Relaxed structures from a DFT study of Na on Si's site in Si3N4 (P31c)

They can include metastable forms and reference structures, such as a clean host or a free molecule. Learned potentials proposed many of the starting structures, and made any amorphous part.

A periodic cell (N96NaSi71, charge -3), relaxed in r2SCAN:
168
Lattice="0 13.4278 0 11.6288 6.7139 0 -3.8763 6.7139 -11.2395" pbc="T T T"
Si 2.518 23.58 -11.23
N -2.651 8.832 -11.005
N 1.254 11.324 -11.015
N 5.294 13.399 -11.045
N -2.469 13.519 -10.974
N 1.215 15.562 -11.021
Na 4.726 15.889 -10.973
N -2.62 17.998 -11.026
N 4.974 18.113 -10.984
N 1.427 20.11 -11.024
N 5.068 22.277 -11.019
N 2.718 9.348 -9.697
N -1.699 11.118 -9.733
N 2.851 13.125 -9.707
N -1.145 16.059 -9.707
N 2.149 17.821 -9.687
N -1.017 19.812 -9.708
N 6.724 19.828 -9.709
N 6.061 24.548 -9.714
Si 1.312 12.312 -9.595
Si -1.653 12.847 -9.62
Si 6.132 12.877 -9.608
N -0.003 13.429 -9.585
N 7.767 13.406 -9.615
Si 0.315 15.126 -9.595
Si 7.993 15.161 -9.618
Si -2.562 19.015 -9.614
Si 5.195 18.983 -9.63
Si 2.26 19.562 -9.595
Si 4.184 21.838 -9.588
N 6.547 15.892 -9.519
N 3.865 20.166 -9.532
N 0.004 8.951 -8.752
N 3.871 15.67 -8.707
N 7.747 22.377 -8.742
Si -1.37 9.983 -8.476
Si 7.526 20.674 -8.458
Si -0.231 7.265 -8.435
Si 1.565 9.605 -8.432
Si 3.658 13.974 -8.414
Si -2.31 16.312 -8.444
Si 5.498 16.329 -8.368
Si 2.52 16.704 -8.41
Si 6.4 23.419 -8.438
N -2.605 8.803 -8.232
N 1.212 11.295 -8.209
N -2.456 13.445 -8.21
N 5.278 13.404 -8.192
N 1.24 15.536 -8.203
N -2.671 17.999 -8.224
N 5.084 18.017 -8.173
N 1.413 20.161 -8.21
N 5.117 22.272 -8.205
N -1.032 7.017 -6.897
N 2.177 9.025 -6.897
N -1.169 10.796 -6.92
N 6.592 10.807 -6.901
N 2.838 13.721 -6.889
N -1.692 15.739 -6.913
N 2.708 17.525 -6.879
N 6.724 20.45 -6.903
Si 2.239 7.287 -6.787
Si 0.297 11.718 -6.795
Si 8.062 11.734 -6.805
N -0.009 13.421 -6.78
N 7.739 13.431 -6.802
Si -1.642 14.003 -6.795
Si 6.106 14.007 -6.784
Si 1.308 14.545 -6.779
Si 9.06 14.551 -6.815
N 5.975 15.729 -6.783
Si 4.19 18.442 -6.778
N 3.87 20.147 -6.756
Si 5.193 21.262 -6.794
N 0.002 17.908 -5.956
N 3.871 11.179 -5.932
N 7.734 17.889 -5.915
Si -0.229 6.161 -5.619
Si 2.518 10.15 -5.623
Si 5.45 10.535 -5.62
Si 3.649 12.865 -5.614
Si -1.354 16.877 -5.643
Si 6.374 16.863 -5.574
Si 1.562 17.244 -5.609
Si 9.316 17.229 -5.644
Si 7.517 19.584 -5.626
N 1.417 6.69 -5.397
N 5.084 8.847 -5.405
N 1.238 11.31 -5.409
N 9.002 11.329 -5.431
N 5.293 13.376 -5.397
N 8.944 15.548 -5.414
N 1.2 15.555 -5.398
N 5.103 18.032 -5.374
N 9.166 20.101 -5.414
N -1.165 2.636 -4.139
N -1.031 6.399 -4.087
N 2.72 9.325 -4.098
N 6.061 11.101 -4.086
N 2.836 13.111 -4.087
N 2.173 17.822 -4.078
N 9.974 17.784 -4.128
N 6.704 19.841 -4.099
Si 2.235 6.13 -3.964
N 3.865 6.712 -3.963
Si 4.194 8.409 -3.978
Si 1.299 12.301 -3.977
Si 9.06 12.288 -3.976
Si 6.119 12.836 -3.97
N -0.025 13.417 -3.981
N 7.745 13.423 -3.998
Si 0.28 15.132 -3.966
Si 8.061 15.121 -3.978
N 6.597 16.056 -4.046
Si 5.184 19.024 -3.963
Si 9.98 19.515 -3.994
N 7.764 8.924 -3.162
N 0.005 8.93 -3.138
N 3.877 15.663 -3.146
Si -0.231 7.243 -2.788
Si 7.551 7.241 -2.821
Si 1.574 9.579 -2.82
Si 9.369 9.585 -2.783
Si 6.437 9.965 -2.816
Si 3.635 13.982 -2.806
Si 5.436 16.322 -2.792
Si 2.516 16.687 -2.794
Si 10.285 16.678 -2.825
N 1.429 6.752 -2.588
N 5.126 8.819 -2.597
N 1.208 11.265 -2.608
N 8.917 11.277 -2.621
N 5.282 13.444 -2.595
N 1.262 15.502 -2.611
N 8.995 15.544 -2.601
N 5.092 18.012 -2.578
N 9.114 19.966 -2.603
N 10.003 8.862 -1.461
N 2.754 4.034 -1.267
N 6.731 7.029 -1.271
Si 10.015 7.249 -1.259
N 2.209 9.028 -1.293
N 6.602 10.78 -1.283
N 2.837 13.731 -1.276
N 10.594 13.771 -1.27
N 6.03 15.744 -1.258
N 10.478 17.486 -1.283
Si 4.169 4.993 -1.156
N 3.872 6.705 -1.156
Si 5.186 7.828 -1.172
Si 0.325 11.691 -1.171
N 0.014 13.363 -1.181
N 7.732 13.46 -1.223
Si 6.118 14.006 -1.175
Si 9.063 14.546 -1.169
Si 2.231 7.288 -1.138
Si 8.106 11.738 -1.138
Si 1.276 14.556 -1.145
N 0.095 4.573 -0.534
N 3.88 11.189 -0.326
N 7.75 17.889 -0.317
Si 1.455 3.832 -0.047
Si 7.537 6.143 -0.007
Si 2.539 10.145 -0.01
Si 5.454 10.546 -0.008
Si 11.399 12.793 -0.03
Si 3.656 12.879 -0.007
Si 9.328 17.242 -0.002

A periodic cell (N48NaSi35, charge +3), relaxed in HSE06:
84
Lattice="3.8763 -6.7139 5.6197 -7.7525 0 5.6197 -3.8763 -6.7139 -5.6197" pbc="T T T"
N -3.856 -6.643 -3.994
N -2.6 -8.805 -2.607
N -6.298 -6.689 -2.597
N -2.648 -4.535 -2.637
N -4.959 -9.355 -1.256
N -8.744 -6.373 -1.278
N -1 -6.326 -1.312
N -5.485 -4.409 -1.346
N -1.121 -2.586 -1.258
Si -3.465 -8.435 -1.177
N -3.819 -6.742 -1.163
Si -5.461 -6.152 -1.185
Si -2.594 -5.542 -1.224
N -1.789 -11.027 -1.114
N -1.367 -10.01 0.046
Si -6.181 -9.548 -0.018
Si -7.946 -7.243 -0.005
Si -5.178 -3.298 -0.022
Si -2.257 -2.881 0.015
Si -0.212 -6.689 0.1
Na -3.817 -11.161 0.154
N -2.487 -8.989 0.21
N -6.287 -6.741 0.198
N -2.615 -4.58 0.198
N -1.204 -10.728 1.347
N -5.51 -9.02 1.516
N -8.754 -6.973 1.519
N -5.001 -4.125 1.51
N -1.639 -2.295 1.535
Si 0.307 -11.649 1.574
Si -2.469 -7.886 1.605
Si -10.289 -7.782 1.626
Si -5.44 -7.284 1.61
N -0.961 -6.978 1.561
N -3.785 -6.758 1.596
Si -3.513 -5.03 1.62
Si -1.594 -0.565 1.645
N -3.846 -11.181 2.483
N -7.727 -4.437 2.476
N 0.059 -4.444 2.509
Si -4.06 -12.887 2.819
Si -2.265 -10.527 2.767
Si -5.205 -10.147 2.782
Si -7.909 -6.127 2.752
Si -6.136 -3.802 2.796
Si 1.636 -3.771 2.849
Si -1.31 -3.419 2.803
Si -0.165 -6.107 2.882
Si -9.067 -3.421 2.872
N -6.48 -11.284 3.016
N -2.573 -8.843 3.01
N -6.276 -6.673 2.993
N 1.49 -6.608 3.049
N -2.574 -4.602 3.002
N -6.518 -2.119 3.02
N -4.94 -9.309 4.319
N -5.546 -4.384 4.346
Si -6.401 -12.294 4.409
Si -3.443 -8.367 4.418
N -3.83 -6.696 4.431
N -0.979 -6.374 4.387
Si -5.447 -6.109 4.397
Si -2.533 -5.559 4.439
Si 2.29 -6.08 4.514
Si -7.396 -1.669 4.452
N 0.043 -8.974 5.301
N -3.866 -2.214 5.301
Si -0.193 -7.318 5.635
Si -5.213 -3.251 5.633
Si -5.667 -9.79 5.729
N -6.48 -11.232 5.797
N -2.579 -8.829 5.822
N -6.301 -6.744 5.803
N -2.613 -4.543 5.828
N -6.476 -2.078 5.839
N 1.43 -6.721 5.853
N -0.995 -7.004 7.149
N -5.511 -8.987 7.185
N -3.833 -6.693 7.239
Si -3.527 -4.987 7.245
N -5.001 -4.079 7.17
Si -2.519 -7.827 7.256
Si -5.458 -7.233 7.284
N -3.846 -6.67 10.081

A periodic cell (N48NaSi35, charge +2, net moment 1 μB), relaxed in HSE06:
84
Lattice="3.8763 -6.7139 5.6197 -7.7525 0 5.6197 -3.8763 -6.7139 -5.6197" pbc="T T T"
N -3.853 -6.645 -3.994
N -2.602 -8.813 -2.618
N -6.287 -6.674 -2.592
N -2.608 -4.578 -2.64
N -4.957 -9.353 -1.263
N -0.939 -6.477 -1.287
N -8.744 -6.337 -1.255
N -5.475 -4.406 -1.334
N -1.115 -2.569 -1.302
Si -3.478 -8.432 -1.205
N -3.785 -6.746 -1.155
Si -5.43 -6.146 -1.178
Si -2.466 -5.608 -1.203
N -1.78 -11.014 -1.049
Si -6.179 -9.53 -0.014
Si -0.04 -7.358 -0.03
Si -7.928 -7.21 0.006
Si -5.17 -3.286 -0.016
Si -2.233 -2.894 -0.021
N -1.659 -10.191 0.124
Na -3.946 -11.233 0.169
N -2.475 -9.029 0.204
N -6.255 -6.733 0.206
N -2.586 -4.586 0.181
N -1.266 -10.748 1.362
N -5.497 -9.011 1.51
N -0.877 -7.115 1.522
N -8.737 -6.962 1.525
N -4.982 -4.125 1.506
N -1.635 -2.296 1.52
Si 0.342 -11.653 1.562
Si -10.269 -7.771 1.619
Si -5.416 -7.275 1.633
N -3.748 -6.764 1.593
Si -3.487 -5.031 1.597
Si -1.593 -0.567 1.646
Si -2.419 -7.881 1.658
N -3.869 -11.168 2.501
N -7.712 -4.442 2.512
N 0.063 -4.447 2.526
Si -4.065 -12.876 2.837
Si -2.31 -10.523 2.826
Si -5.217 -10.095 2.835
Si -7.9 -6.137 2.804
Si -0.145 -6.145 2.794
Si -6.124 -3.805 2.8
Si 1.624 -3.773 2.823
Si -9.07 -3.396 2.78
Si -1.305 -3.424 2.788
N -6.481 -11.254 3.02
N -2.629 -8.853 3.042
N -6.244 -6.65 3.011
N 1.535 -6.542 3.048
N -2.562 -4.603 2.988
N -6.49 -2.11 3.014
N -5.042 -9.249 4.339
N -0.956 -6.376 4.344
N -5.494 -4.351 4.338
N -3.814 -6.685 4.438
Si -5.435 -6.078 4.446
Si -2.518 -5.571 4.422
Si -7.386 -1.661 4.433
Si -6.396 -12.211 4.456
Si -3.536 -8.385 4.464
Si 2.313 -6.116 4.521
N 0.061 -8.976 5.292
N -3.856 -2.185 5.303
Si -6.275 -9.382 5.6
Si -0.193 -7.322 5.61
Si -5.199 -3.23 5.628
N -6.61 -11.109 5.769
N -2.561 -8.813 5.819
N -2.597 -4.532 5.812
N -6.473 -2.067 5.834
N 1.431 -6.709 5.857
N -6.232 -6.63 5.86
N -0.971 -6.992 7.142
N -5.575 -8.941 7.161
Si -3.499 -4.975 7.245
N -4.973 -4.049 7.184
Si -2.502 -7.819 7.252
Si -5.421 -7.213 7.276
N -3.79 -6.674 7.26
N -3.816 -6.65 10.091

A periodic cell (N48NaSi35, charge +1), relaxed in HSE06:
84
Lattice="3.8763 -6.7139 5.6197 -7.7525 0 5.6197 -3.8763 -6.7139 -5.6197" pbc="T T T"
N -3.843 -6.687 -4.001
N -2.698 -8.86 -2.685
N -6.305 -6.71 -2.574
N -2.605 -4.588 -2.609
N -1.632 -11.225 -1.428
Si -3.56 -8.389 -1.316
N -8.761 -6.389 -1.264
N -0.984 -6.275 -1.269
N -4.949 -9.39 -1.242
N -3.85 -6.707 -1.173
Si -5.498 -6.127 -1.157
Si -2.574 -5.534 -1.187
N -5.59 -4.402 -1.193
N -1.123 -2.637 -1.243
N -1.19 -8.491 -0.496
Si -6.162 -9.591 0.001
Si -7.957 -7.272 -0.004
Si -5.199 -3.277 0.037
Si -2.281 -2.872 0.028
N -2.331 -8.53 0.06
Si -0.275 -7.029 0.094
Na -3.158 -11.018 0.236
N -6.301 -6.769 0.218
N -2.664 -4.562 0.226
N -5.478 -9.036 1.522
N -8.753 -7.02 1.529
N -1.658 -2.297 1.549
Si 0.24 -11.657 1.638
N -1.163 -10.824 1.628
Si -10.299 -7.816 1.592
Si -5.474 -7.295 1.637
N -1.016 -6.903 1.612
N -5.008 -4.087 1.562
Si -1.594 -0.546 1.631
Si -2.493 -7.739 1.729
N -3.85 -6.698 1.657
Si -3.539 -4.989 1.659
N -3.821 -11.19 2.512
N -7.723 -4.475 2.466
N 0.044 -4.482 2.466
Si -4.065 -12.884 2.834
Si -2.202 -10.546 2.849
Si -5.184 -10.188 2.786
Si -7.946 -6.155 2.781
Si -6.158 -3.827 2.814
Si 1.643 -3.85 2.81
Si -1.289 -3.453 2.787
Si -0.156 -6.131 2.885
Si -9.064 -3.471 2.883
N -6.467 -11.319 3.004
N -2.638 -8.837 3.011
N 1.404 -6.846 3.02
N -6.316 -6.717 3.019
N -2.593 -4.586 3.035
N -6.533 -2.148 3.014
N -4.951 -9.351 4.333
N -5.566 -4.426 4.344
Si -6.447 -12.318 4.419
Si -3.48 -8.378 4.442
N -0.991 -6.375 4.394
Si -5.495 -6.158 4.433
Si 2.287 -6.141 4.381
Si -7.404 -1.71 4.446
N -3.852 -6.701 4.454
Si -2.533 -5.565 4.462
N 0.019 -8.959 5.327
N -3.841 -2.238 5.284
Si -0.189 -7.285 5.644
Si -5.196 -3.275 5.596
Si -5.658 -9.877 5.739
N -6.506 -11.282 5.821
N -2.597 -8.811 5.841
N -6.34 -6.875 5.791
N 1.444 -6.73 5.821
N -2.628 -4.564 5.848
N -6.448 -2.099 5.8
N -5.014 -4.099 7.095
N -5.463 -9.069 7.178
N -1.003 -7.011 7.169
N -3.874 -6.714 7.249
Si -2.537 -7.82 7.272
Si -5.493 -7.321 7.261
Si -3.56 -5.005 7.258
N -3.843 -6.745 10.054

A periodic cell (N48NaSi35, net moment 1 μB), relaxed in HSE06:
84
Lattice="3.8763 -6.7139 5.6197 -7.7525 0 5.6197 -3.8763 -6.7139 -5.6197" pbc="T T T"
N -3.848 -6.684 -4.012
N -2.636 -8.828 -2.639
N -6.346 -6.712 -2.575
N -2.637 -4.546 -2.621
N -8.786 -6.373 -1.26
N -1.142 -6.416 -1.318
N -4.901 -9.366 -1.219
Si -3.472 -8.326 -1.203
N -3.916 -6.659 -1.216
Si -5.534 -6.112 -1.164
Si -2.625 -5.521 -1.215
N -5.629 -4.389 -1.188
N -1.134 -2.612 -1.246
Si -6.144 -9.576 0.001
Si -0.893 -7.536 -0.037
Si -7.971 -7.257 -0.005
Si -5.216 -3.276 0.045
Si -2.281 -2.874 0.031
N -2.377 -8.486 0.118
N -6.328 -6.755 0.214
N -2.676 -4.557 0.219
Na -3.232 -10.918 0.254
N -5.502 -9.023 1.531
N -8.76 -7.008 1.521
Si 0.222 -11.635 1.622
N -1.231 -10.89 1.626
Si -10.297 -7.798 1.606
Si -5.51 -7.279 1.638
N -1.096 -6.946 1.585
N -5.018 -4.081 1.574
N -1.651 -2.292 1.561
Si -2.589 -7.796 1.706
N -3.904 -6.679 1.682
Si -3.545 -4.992 1.658
Si -1.6 -0.54 1.654
N -3.862 -11.19 2.502
N 0.043 -4.476 2.479
N -7.734 -4.506 2.559
Si 1.608 -3.787 2.717
Si -4.095 -12.871 2.831
Si -5.192 -10.148 2.831
Si -7.985 -6.186 2.839
Si -0.197 -6.168 2.798
Si -6.169 -3.854 2.838
Si -1.294 -3.423 2.824
Si -2.248 -10.542 2.85
Si -9.068 -3.463 2.853
N -6.502 -11.28 3.026
N -2.674 -8.852 3.031
N 1.409 -6.794 3.005
N -6.34 -6.717 3.021
N -2.59 -4.566 3.037
N -6.516 -2.156 3.038
N 2.1 -4.561 4.156
N -4.94 -9.378 4.361
N -3.828 -6.703 4.45
N -0.973 -6.364 4.366
Si -5.488 -6.203 4.423
Si 2.279 -6.244 4.411
Si -2.526 -5.572 4.449
N -5.554 -4.453 4.368
Si -6.444 -12.254 4.464
Si -3.517 -8.411 4.465
Si -7.402 -1.712 4.457
N 0.013 -8.96 5.337
N -3.837 -2.229 5.273
N -7.112 -8.207 5.396
Si -0.216 -7.286 5.633
Si -5.182 -3.273 5.581
Si -6.063 -9.56 5.66
N -6.253 -7.046 5.75
N -6.63 -11.174 5.791
N 1.431 -6.744 5.83
N -2.615 -4.559 5.84
N -6.454 -2.112 5.822
N -2.584 -8.792 5.853
N -4.999 -4.092 7.093
N -5.408 -9.075 7.189
N -1.018 -7.002 7.164
Si -2.541 -7.83 7.284
Si -5.459 -7.365 7.272
N -3.859 -6.698 7.277
Si -3.531 -5.003 7.254
N -3.836 -6.726 10.068

A periodic cell (N48NaSi35, charge -1), relaxed in HSE06:
84
Lattice="3.8763 -6.7139 5.6197 -7.7525 0 5.6197 -3.8763 -6.7139 -5.6197" pbc="T T T"
N -3.849 -6.684 -4.011
N -2.662 -8.841 -2.641
N -6.35 -6.708 -2.581
N -2.625 -4.56 -2.616
N -1.608 -11.212 -1.441
N -8.796 -6.373 -1.266
N -1.145 -6.427 -1.311
N -1.132 -2.631 -1.251
N -4.916 -9.363 -1.224
Si -3.483 -8.332 -1.213
N -3.929 -6.659 -1.21
Si -5.546 -6.112 -1.165
Si -2.628 -5.531 -1.211
N -5.64 -4.386 -1.163
Si -6.153 -9.587 -0.005
Si -0.9 -7.557 -0.034
Si -7.986 -7.262 -0.013
Si -2.282 -2.871 0.026
N -2.4 -8.48 0.124
Si -5.215 -3.264 0.056
Na -3.055 -10.865 0.245
N -6.339 -6.757 0.217
N -2.685 -4.556 0.216
N -5.507 -9.026 1.525
N -8.765 -7.02 1.522
Si 0.233 -11.639 1.622
Si -10.308 -7.817 1.612
Si -5.518 -7.284 1.64
N -1.104 -6.948 1.58
N -5.017 -4.077 1.581
N -1.658 -2.281 1.551
Si -1.608 -0.525 1.633
N -1.195 -10.859 1.678
Si -2.596 -7.787 1.711
N -3.915 -6.672 1.686
Si -3.542 -4.987 1.664
N -3.849 -11.181 2.49
N 0.036 -4.476 2.455
N -7.732 -4.517 2.554
Si -4.1 -12.862 2.827
Si -5.19 -10.155 2.823
Si -7.996 -6.195 2.841
Si -0.186 -6.16 2.785
Si -6.174 -3.853 2.841
Si 1.63 -3.841 2.815
Si -9.066 -3.47 2.845
Si -1.276 -3.427 2.807
Si -2.241 -10.537 2.874
N -6.479 -11.298 3.003
N -2.678 -8.848 3.037
N 1.392 -6.829 3.003
N -6.349 -6.725 3.025
N -2.591 -4.56 3.038
N -6.525 -2.158 3.033
N -4.942 -9.381 4.355
N -3.833 -6.701 4.447
N -0.984 -6.37 4.352
Si -5.495 -6.21 4.43
Si 2.272 -6.13 4.368
Si -2.525 -5.57 4.449
N -5.565 -4.46 4.368
Si -6.475 -12.257 4.452
Si -3.525 -8.407 4.467
Si -7.413 -1.705 4.454
N 0.013 -8.95 5.338
N -3.848 -2.235 5.274
N -7.12 -8.23 5.395
Si -0.203 -7.266 5.623
Si -5.198 -3.283 5.595
Si -6.065 -9.58 5.656
N -6.595 -11.199 5.806
N -6.259 -7.059 5.751
N 1.434 -6.717 5.812
N -2.63 -4.563 5.841
N -6.458 -2.108 5.814
N -2.593 -8.793 5.854
N -5.019 -4.092 7.098
N -5.4 -9.085 7.177
N -1.017 -7 7.158
Si -2.544 -7.824 7.283
Si -5.473 -7.372 7.285
N -3.867 -6.704 7.272
Si -3.56 -4.999 7.259
N -3.852 -6.736 10.061

A periodic cell (N48NaSi35, charge -2, net moment 1 μB), relaxed in HSE06:
84
Lattice="3.8763 -6.7139 5.6197 -7.7525 0 5.6197 -3.8763 -6.7139 -5.6197" pbc="T T T"
N -3.847 -6.705 -4.002
N -2.668 -8.841 -2.637
N -6.345 -6.706 -2.576
N -2.608 -4.575 -2.605
N -1.59 -11.232 -1.442
N -8.776 -6.395 -1.268
N -1.077 -6.39 -1.297
N -1.138 -2.631 -1.263
N -4.913 -9.348 -1.217
Si -3.441 -8.324 -1.175
N -3.903 -6.645 -1.216
Si -5.52 -6.107 -1.165
Si -2.579 -5.545 -1.191
N -5.645 -4.379 -1.16
Si -6.141 -9.577 0.006
Si -0.549 -7.459 -0.013
Si -7.961 -7.26 -0.003
Si -2.282 -2.875 0.023
N -2.384 -8.467 0.123
Si -5.221 -3.253 0.053
N -6.315 -6.749 0.222
N -2.668 -4.556 0.228
Na -2.995 -10.832 0.251
N -5.521 -9.018 1.547
N -8.757 -7.022 1.524
Si 0.252 -11.67 1.637
Si -10.3 -7.827 1.619
N -1.034 -6.976 1.596
N -5.008 -4.064 1.576
N -1.661 -2.284 1.55
Si -1.604 -0.529 1.641
N -1.176 -10.887 1.703
Si -2.545 -7.794 1.655
Si -5.493 -7.269 1.658
N -3.884 -6.665 1.699
Si -3.536 -4.983 1.671
N -3.844 -11.177 2.495
N -7.736 -4.481 2.506
N 0.042 -4.471 2.486
Si -4.097 -12.86 2.826
Si -5.195 -10.156 2.832
Si -7.986 -6.166 2.828
Si -0.175 -6.156 2.816
Si -6.175 -3.835 2.826
Si 1.643 -3.829 2.832
Si -9.088 -3.444 2.81
Si -1.268 -3.417 2.824
Si -2.236 -10.519 2.875
N -6.466 -11.327 3.012
N -2.678 -8.829 3.03
N 1.391 -6.84 3.024
N -6.335 -6.676 3.025
N -6.537 -2.144 3.018
N -2.587 -4.556 3.05
N -5.561 -4.414 4.349
N -4.964 -9.377 4.364
N -1.006 -6.367 4.366
Si 2.279 -6.146 4.366
Si -7.417 -1.713 4.448
Si -6.457 -12.292 4.463
Si -3.547 -8.4 4.457
N -3.882 -6.696 4.476
Si -5.554 -6.167 4.493
Si -2.556 -5.572 4.461
N -7.539 -8.853 5.059
N 0.013 -8.945 5.34
N -3.836 -2.229 5.279
Si -6.149 -9.635 5.618
Si -0.208 -7.26 5.626
Si -5.191 -3.269 5.595
N -2.603 -8.783 5.848
N -6.415 -6.804 5.819
N 1.433 -6.717 5.822
N -2.639 -4.555 5.85
N -6.457 -2.105 5.81
N -6.518 -11.299 5.851
N -5.515 -9.056 7.136
N -5.009 -4.062 7.108
Si -5.554 -7.322 7.217
N -1.026 -6.997 7.16
Si -2.57 -7.807 7.274
N -3.902 -6.702 7.264
Si -3.57 -4.999 7.271
N -3.848 -6.751 10.062

A periodic cell (N48NaSi35, charge -3), relaxed in HSE06:
84
Lattice="3.8763 -6.7139 5.6197 -7.7525 0 5.6197 -3.8763 -6.7139 -5.6197" pbc="T T T"
N -3.843 -6.756 -3.994
N -2.704 -8.887 -2.604
N -6.361 -6.722 -2.569
N -2.551 -4.622 -2.6
N -5.054 -9.324 -1.301
N -8.801 -6.395 -1.261
N -1.021 -6.36 -1.255
N -1.146 -2.649 -1.277
N -3.904 -6.654 -1.224
Si -5.525 -6.101 -1.166
Si -2.557 -5.579 -1.166
Si -3.568 -8.392 -1.149
N -5.703 -4.382 -1.15
Na -1.33 -10.107 -0.037
Si -6.167 -9.586 -0.003
Si -7.972 -7.251 0.003
Si -0.19 -7.263 -0.003
Si -5.249 -3.252 0.036
Si -2.307 -2.877 0.002
N -6.326 -6.743 0.231
N -2.687 -4.56 0.224
N -2.852 -8.698 0.268
N -8.763 -7.042 1.548
N -1.054 -7.006 1.519
N -1.685 -2.302 1.528
N -5.61 -9.019 1.558
Si -2.59 -7.83 1.615
N -5.012 -4.047 1.56
Si -1.62 -0.544 1.644
Si 0.294 -11.739 1.681
Si -10.302 -7.871 1.652
Si -5.504 -7.28 1.664
N -3.903 -6.658 1.718
Si -3.561 -4.992 1.663
N -1.149 -11.025 1.837
N -3.881 -11.183 2.509
N -7.723 -4.48 2.483
N -0.017 -4.509 2.45
Si -4.106 -12.855 2.828
Si -5.218 -10.154 2.823
Si -7.981 -6.161 2.835
Si -0.222 -6.205 2.796
Si 1.577 -3.87 2.767
Si -6.17 -3.821 2.805
Si -9.077 -3.445 2.783
Si -1.325 -3.441 2.799
Si -2.298 -10.532 2.859
N -6.487 -11.328 3.022
N -2.655 -8.823 3.048
N 1.325 -6.939 3.037
N -6.326 -6.662 3.047
N -2.621 -4.584 3.041
N -6.543 -2.138 3.022
N 2.291 -4.654 3.999
N -5.535 -4.382 4.315
N -4.968 -9.384 4.356
N -1.034 -6.398 4.352
Si 2.231 -6.228 4.357
Si -6.489 -12.295 4.471
Si -3.553 -8.412 4.453
N -3.876 -6.703 4.487
Si -5.507 -6.115 4.483
Si -2.56 -5.578 4.464
Si -7.428 -1.728 4.458
N -7.538 -8.759 5.12
N -0.011 -8.951 5.321
N -3.856 -2.211 5.27
Si -6.208 -9.583 5.587
Si -0.221 -7.259 5.625
Si -5.192 -3.251 5.576
N -6.571 -11.287 5.85
N 1.428 -6.765 5.818
N -2.677 -4.56 5.847
N -6.476 -2.122 5.822
N -2.621 -8.778 5.859
N -6.323 -6.568 5.912
N -5.496 -9.045 7.115
N -5.024 -4.038 7.079
N -1.033 -7.001 7.162
Si -2.574 -7.801 7.279
Si -5.533 -7.312 7.251
N -3.9 -6.693 7.296
Si -3.598 -4.983 7.287
N -3.869 -6.777 10.075

A periodic cell (N48NaSi35, charge +3), relaxed in DD-RSH-CAM:
84
Lattice="3.8763 -6.7139 5.6197 -7.7525 0 5.6197 -3.8763 -6.7139 -5.6197" pbc="T T T"
N -3.854 -6.641 -4
N -2.613 -8.807 -2.612
N -6.293 -6.675 -2.606
N -2.641 -4.541 -2.64
N -8.742 -6.376 -1.277
N -0.993 -6.308 -1.305
N -5.489 -4.405 -1.345
N -1.123 -2.588 -1.255
N -4.962 -9.358 -1.25
Si -3.468 -8.437 -1.18
N -3.82 -6.742 -1.167
Si -5.462 -6.15 -1.189
Si -2.595 -5.542 -1.223
N -1.81 -11.039 -1.105
N -1.397 -10.033 0.049
Si -6.183 -9.547 -0.01
Si -7.942 -7.245 -0.003
Si -5.173 -3.296 -0.017
Si -2.261 -2.877 0.02
Si -0.211 -6.672 0.104
Na -3.823 -11.165 0.157
N -2.494 -9 0.211
N -6.28 -6.752 0.193
N -2.63 -4.572 0.192
N -1.217 -10.738 1.34
N -5.512 -9.022 1.523
N -8.75 -6.972 1.521
N -5.002 -4.124 1.515
N -1.639 -2.297 1.54
Si 0.31 -11.646 1.569
Si -2.469 -7.888 1.601
Si -10.286 -7.78 1.625
Si -5.44 -7.286 1.611
N -0.965 -6.968 1.557
N -3.786 -6.76 1.592
Si -3.513 -5.032 1.618
Si -1.591 -0.565 1.642
N -3.847 -11.184 2.482
N -7.726 -4.435 2.49
N 0.058 -4.445 2.525
Si -4.059 -12.886 2.82
Si -2.271 -10.528 2.765
Si -5.199 -10.151 2.784
Si -7.909 -6.123 2.754
Si -6.137 -3.799 2.801
Si -1.308 -3.42 2.807
Si -0.164 -6.107 2.882
Si 1.63 -3.77 2.856
Si -9.066 -3.42 2.874
N -6.468 -11.293 3.006
N -2.578 -8.845 3.004
N -6.273 -6.657 2.989
N 1.49 -6.606 3.041
N -2.566 -4.609 2.996
N -6.53 -2.117 3.012
N -4.922 -9.325 4.325
N -5.542 -4.381 4.348
Si -6.398 -12.293 4.405
Si -3.437 -8.366 4.415
N -3.827 -6.697 4.427
N -0.976 -6.37 4.387
Si -5.443 -6.107 4.396
Si -2.533 -5.559 4.437
Si -7.399 -1.667 4.449
Si 2.288 -6.089 4.511
N 0.043 -8.969 5.317
N -3.866 -2.214 5.319
Si -0.195 -7.315 5.639
Si -5.211 -3.247 5.638
Si -5.641 -9.807 5.732
N -6.477 -11.231 5.793
N -2.565 -8.818 5.816
N -6.305 -6.736 5.8
N 1.433 -6.734 5.849
N -2.624 -4.539 5.822
N -6.468 -2.065 5.831
N -5.498 -8.993 7.179
N -0.995 -7.003 7.152
N -3.838 -6.69 7.235
Si -3.528 -4.986 7.244
N -5.004 -4.078 7.176
Si -2.522 -7.822 7.253
Si -5.459 -7.236 7.277
N -3.844 -6.667 10.077
